Relaxed structures: CaY2O2

Films of CaY2O2 with (100) faces were cut to different thicknesses. Each has the bulk's composition, and bare surfaces. Indices refer to the conventional cell of the ordered crystal (I4/mmm). The in-plane lattice was held at the bulk's, and all atoms relaxed.

CaY2O2 (I4/mmm), relaxed in PBEsol:
{"group": "I4/mmm", "cell": {"a": 3.882, "c": 16.882}, "sites": [["Ca", "2a", 0, 0, 0], ["O", "4d", 0, 0.5, 0.25], ["Y", "4e", 0, 0, 0.3127]]}

CaY2O2 (I4/mmm), relaxed in r2SCAN+D3(BJ):
{"group": "I4/mmm", "cell": {"a": 3.894, "c": 17.116}, "sites": [["Ca", "2a", 0, 0, 0], ["O", "4d", 0, 0.5, 0.25], ["Y", "4e", 0, 0, 0.3125]]}

The (100) surface of CaY2O2 (I4/mmm), 3.9 Å film, relaxed in r2SCAN:
10
Lattice="17.231 0 0 0 3.9081 0 0 0 14.9411" pbc="T T F"
Ca 8.616 1.954 5.887
O 3.679 0 6.704
O 13.552 0 6.704
Y 2.989 1.954 7.311
Y 14.242 1.954 7.311
Y 5.627 0 7.63
Y 11.604 0 7.63
O 4.937 1.954 8.237
O 12.294 1.954 8.237
Ca 0 0 9.054

The (100) surface of CaY2O2 (I4/mmm), 3.9 Å film, relaxed in PBEsol:
10
Lattice="16.8814 0 0 0 3.8821 0 0 0 14.9411" pbc="T T F"
Ca 8.441 1.941 5.897
O 3.614 0 6.693
O 13.267 0 6.693
Y 2.916 1.941 7.278
Y 13.966 1.941 7.278
Y 5.525 0 7.663
Y 11.357 0 7.663
O 4.826 1.941 8.248
O 12.055 1.941 8.248
Ca 0 0 9.044

The (100) surface of CaY2O2 (I4/mmm), 3.9 Å film, relaxed in r2SCAN+D3(BJ):
10
Lattice="17.1159 0 0 0 3.8946 0 0 0 14.9411" pbc="T T F"
Ca 8.558 1.947 5.805
O 3.641 0 6.71
O 13.475 0 6.71
Y 2.953 1.947 7.334
Y 14.163 1.947 7.334
Y 5.605 0 7.607
Y 11.511 0 7.607
O 4.917 1.947 8.231
O 12.199 1.947 8.231
Ca 0 0 9.136

The (100) surface of CaY2O2 (I4/mmm), 5.8 Å film, relaxed in r2SCAN:
15
Lattice="17.231 0 0 0 3.9081 0 0 0 16.8821" pbc="T T F"
O 3.932 0 6.552
O 13.299 0 6.552
Y 3.038 1.954 6.657
Y 14.193 1.954 6.657
Ca 8.616 1.954 6.77
Ca 0 0 8.441
Y 5.224 0 8.441
Y 12.007 0 8.441
O 4.269 1.954 8.441
O 12.962 1.954 8.441
Ca 8.616 1.954 10.113
Y 3.038 1.954 10.225
Y 14.193 1.954 10.225
O 3.932 0 10.331
O 13.299 0 10.331

The (100) surface of CaY2O2 (I4/mmm), 5.8 Å film, relaxed in PBEsol:
15
Lattice="16.8814 0 0 0 3.8821 0 0 0 16.8821" pbc="T T F"
O 3.837 0 6.565
O 13.044 0 6.565
Y 2.942 1.941 6.671
Y 13.939 1.941 6.671
Ca 8.441 1.941 6.791
Ca 0 0 8.441
Y 5.114 0 8.441
Y 11.767 0 8.441
O 4.172 1.941 8.441
O 12.709 1.941 8.441
Ca 8.441 1.941 10.091
Y 2.942 1.941 10.211
Y 13.939 1.941 10.211
O 3.837 0 10.317
O 13.044 0 10.317

The (100) surface of CaY2O2 (I4/mmm), 5.8 Å film, relaxed in r2SCAN+D3(BJ):
15
Lattice="17.1159 0 0 0 3.8946 0 0 0 16.8821" pbc="T T F"
O 3.914 0 6.545
O 13.202 0 6.545
Y 3.012 1.947 6.654
Y 14.104 1.947 6.654
Ca 8.558 1.947 6.775
Ca 0 0 8.441
Y 5.2 0 8.441
Y 11.916 0 8.441
O 4.237 1.947 8.441
O 12.879 1.947 8.441
Ca 8.558 1.947 10.107
Y 3.012 1.947 10.228
Y 14.104 1.947 10.228
O 3.914 0 10.337
O 13.202 0 10.337

The (100) surface of CaY2O2 (I4/mmm), 7.8 Å film, relaxed in r2SCAN:
20
Lattice="17.231 0 0 0 3.9081 0 0 0 18.8232" pbc="T T F"
Ca 8.616 1.954 6.085
O 3.346 0 6.656
O 13.885 0 6.656
Y 2.486 1.954 6.973
Y 14.745 1.954 6.973
Y 5.043 0 8.141
Y 12.188 0 8.141
O 4.081 1.954 8.473
O 13.15 1.954 8.473
Ca 0 0 9.296
Ca 8.616 1.954 9.527
O 4.535 0 10.35
O 12.697 0 10.35
Y 3.572 1.954 10.682
Y 13.659 1.954 10.682
Y 6.129 0 11.85
Y 11.102 0 11.85
O 5.27 1.954 12.167
O 11.961 1.954 12.167
Ca 0 0 12.739

The (100) surface of CaY2O2 (I4/mmm), 7.8 Å film, relaxed in PBEsol:
20
Lattice="16.8814 0 0 0 3.8821 0 0 0 18.8232" pbc="T T F"
Ca 8.441 1.941 6.142
O 3.244 0 6.674
O 13.637 0 6.674
Y 2.386 1.941 6.998
Y 14.495 1.941 6.998
Y 4.933 0 8.141
Y 11.949 0 8.141
O 3.975 1.941 8.483
O 12.907 1.941 8.483
Ca 0 0 9.309
Ca 8.441 1.941 9.514
O 4.466 0 10.34
O 12.415 0 10.34
Y 3.508 1.941 10.682
Y 13.374 1.941 10.682
Y 6.055 0 11.825
Y 10.827 0 11.825
O 5.196 1.941 12.15
O 11.685 1.941 12.15
Ca 0 0 12.682

The (100) surface of CaY2O2 (I4/mmm), 7.8 Å film, relaxed in r2SCAN+D3(BJ):
20
Lattice="17.1159 0 0 0 3.8946 0 0 0 18.8232" pbc="T T F"
Ca 8.558 1.947 6.085
O 3.306 0 6.653
O 13.81 0 6.653
Y 2.439 1.947 6.98
Y 14.676 1.947 6.98
Y 5.007 0 8.136
Y 12.109 0 8.136
O 4.038 1.947 8.475
O 13.078 1.947 8.475
Ca 0 0 9.323
Ca 8.558 1.947 9.5
O 4.52 0 10.348
O 12.596 0 10.348
Y 3.551 1.947 10.688
Y 13.565 1.947 10.688
Y 6.119 0 11.844
Y 10.997 0 11.844
O 5.252 1.947 12.17
O 11.864 1.947 12.17
Ca 0 0 12.738

The (100) surface of CaY2O2 (I4/mmm), 9.7 Å film, relaxed in r2SCAN:
25
Lattice="17.231 0 0 0 3.9081 0 0 0 20.7642" pbc="T T F"
O 3.9 0 6.491
O 13.332 0 6.491
Y 3.003 1.954 6.663
Y 14.228 1.954 6.663
Ca 8.616 1.954 6.935
Y 5.254 0 8.313
Y 11.977 0 8.313
O 4.264 1.954 8.405
O 12.967 1.954 8.405
Ca 0 0 8.5
O 4.342 0 10.382
O 12.889 0 10.382
Y 3.219 1.954 10.382
Ca 8.616 1.954 10.382
Y 14.012 1.954 10.382
Ca 0 0 12.264
O 4.264 1.954 12.359
O 12.967 1.954 12.359
Y 5.254 0 12.452
Y 11.977 0 12.452
Ca 8.616 1.954 13.829
Y 3.003 1.954 14.101
Y 14.228 1.954 14.101
O 3.9 0 14.273
O 13.332 0 14.273

The (100) surface of CaY2O2 (I4/mmm), 9.7 Å film, relaxed in PBEsol:
25
Lattice="16.8814 0 0 0 3.8821 0 0 0 20.7642" pbc="T T F"
O 3.797 0 6.515
O 13.084 0 6.515
Y 2.903 1.941 6.689
Y 13.979 1.941 6.689
Ca 8.441 1.941 6.958
Y 5.144 0 8.321
Y 11.737 0 8.321
O 4.167 1.941 8.414
O 12.714 1.941 8.414
Ca 0 0 8.543
O 4.253 0 10.382
O 12.629 0 10.382
Y 3.135 1.941 10.382
Ca 8.441 1.941 10.382
Y 13.747 1.941 10.382
Ca 0 0 12.221
O 4.167 1.941 12.35
O 12.714 1.941 12.35
Y 5.144 0 12.443
Y 11.737 0 12.443
Ca 8.441 1.941 13.806
Y 2.903 1.941 14.075
Y 13.979 1.941 14.075
O 3.797 0 14.249
O 13.084 0 14.249

The (100) surface of CaY2O2 (I4/mmm), 9.7 Å film, relaxed in r2SCAN+D3(BJ):
25
Lattice="17.1159 0 0 0 3.8946 0 0 0 20.7642" pbc="T T F"
O 3.875 0 6.487
O 13.241 0 6.487
Y 2.971 1.947 6.664
Y 14.145 1.947 6.664
Ca 8.558 1.947 6.946
Y 5.225 0 8.316
Y 11.891 0 8.316
O 4.229 1.947 8.406
O 12.887 1.947 8.406
Ca 0 0 8.519
O 4.318 0 10.382
O 12.798 0 10.382
Y 3.188 1.947 10.382
Ca 8.558 1.947 10.382
Y 13.928 1.947 10.382
Ca 0 0 12.245
Y 5.225 0 12.449
Y 11.891 0 12.449
O 4.229 1.947 12.359
O 12.887 1.947 12.359
Ca 8.558 1.947 13.819
Y 2.971 1.947 14.101
Y 14.145 1.947 14.101
O 3.875 0 14.278
O 13.241 0 14.278
